Computed properties of PdCo2Si3 (P4mm)

PdCo2Si3 was derived from PdNi2Si3 (Pmm2; itself made from NiSi by substitution) by replacing Ni by Co.

Method
VASP relaxed the cell in LDA, with PBE PAW potentials (Si, Co, Pd), a 450 eV cutoff, Gaussian smearing of 0.1 eV. A copy was also relaxed with the machine-learned potential SevenNet-l3i5.

Computing times, on virtual CPUs of a shared server
Method | k-points | One run
LDA (VASP) | 10×10×2 | 4.9 min on 4 CPUs
SevenNet-l3i5 | n/a | 1.3 s on 1 CPU
One run is the wall time to compute the 12-atom cell from scratch, at fixed geometry with those k-points, plus any analysis of its bands, orbitals and charges, which differs between methods.

A machine-learned potential finds that this structure, once disturbed, distorts and gains at least 6 meV per atom. The density of states is a broadened average over interpolated bands, and can be 20% or more from the value at the Fermi level itself. The orbitals' densities at the program's own Fermi level add up to more than the LDA density of states. Two such values in three are over 10% too low, and some by half. The spins were started parallel, and another order may lie lower.

Structure
The crystal is tetragonal (P4mm). Its primitive cell in extended XYZ format, in Å:
12
Lattice="3.1046 0 0 0 0 -3.1046 0 14.6999 0" pbc="T T T"
Si 0 0.716 0
Si 1.552 4.257 -1.552
Si 0 5.731 0
Si 1.552 8.843 -1.552
Si 0 10.388 0
Si 1.552 13.885 -1.552
Co 0 3.417 0
Co 0 8.126 0
Co 1.552 6.538 -1.552
Co 0 13.151 0
Pd 1.552 1.734 -1.552
Pd 1.552 11.414 -1.552

Properties
Property | LDA | SevenNet-l3i5
Formation energy (eV/atom) | −0.517 | −0.457
Spin moment per atom (μB) | 0.01 | n/a
Volume per atom (Å³) | 11.81 | 12.06
Bulk modulus (GPa) | n/a | 183
Density of states within 0.4 eV of E_F (states/eV per atom) | 0.63 | n/a

It has no band gap in LDA, and the states at the Fermi level are mainly Co d. Local-orbital PBEsol in the program CP2K has no result, as it didn't converge within the allowed steps.

Stability
At 0 K, SevenNet-l3i5 finds it unstable, with imaginary vibration in a supercell of 48 atoms (down to 85i cm⁻¹).